Trigonal SrCr4Se8 from first principles

The starting structure is a calculated one from the Alexandria database (agm006072101).

We optimised the atoms and lattice with plane-wave r2SCAN in VASP, keeping the symmetry. We then ran MN15-L (VASP) on the result. For comparison we relaxed it with PBEsol (VASP).

Computing times, on virtual CPUs of a shared Intel Xeon server
Method | k-points | One run
r2SCAN (VASP) | 5×5×5 | not given
r2SCAN (GPAW) | 5×5×5 | 7 min on 8 CPUs
PBEsol (VASP) | 5×5×5 | not given
MN15-L (VASP) | 5×5×5 | not given
HSE06 (VASP) | 3×3×3 | not given
One run is the wall time to compute the 13-atom cell from scratch, at fixed geometry with those k-points, plus any analysis of its bands, orbitals and charges, which differs between methods.

r2SCAN tends to overstate a metal's moments. MN15-L is a nonseparable meta-GGA of the Minnesota family, fitted mostly to molecules. The density of states is a broadened average over interpolated bands, and can be 20% or more from the value at the Fermi level itself. The spins were started parallel.

data_SrCr4Se8
_symmetry_space_group_name_H-M 'R-3m'
_symmetry_Int_Tables_number 166
_cell_length_a 7.154
_cell_length_b 7.154
_cell_length_c 22.273
_cell_angle_alpha 90
_cell_angle_beta 90
_cell_angle_gamma 120
loop_
_atom_site_label
_atom_site_fract_x
_atom_site_fract_y
_atom_site_fract_z
Cr1 0 0 0.5
Cr2 0 0.5 0.5
Se1 0 0 0.232
Se2 0.1686 0.3372 0.102
Sr1 0 0 0

Method | Formation energy (eV/atom) | Spin moment per atom (μB) | Volume per atom (Å³) | Density of states within 0.4 eV of E_F (states/eV per atom)
r2SCAN | −0.976 | 0.82 | 25.32 | 0.40
PBEsol | −0.676 | 0.78 | 24.27 | 0.53
MN15-L | n/a | 0.77 | n/a | 0.31

It has no band gap in r2SCAN, and the states at the Fermi level are mainly Cr d and Se p.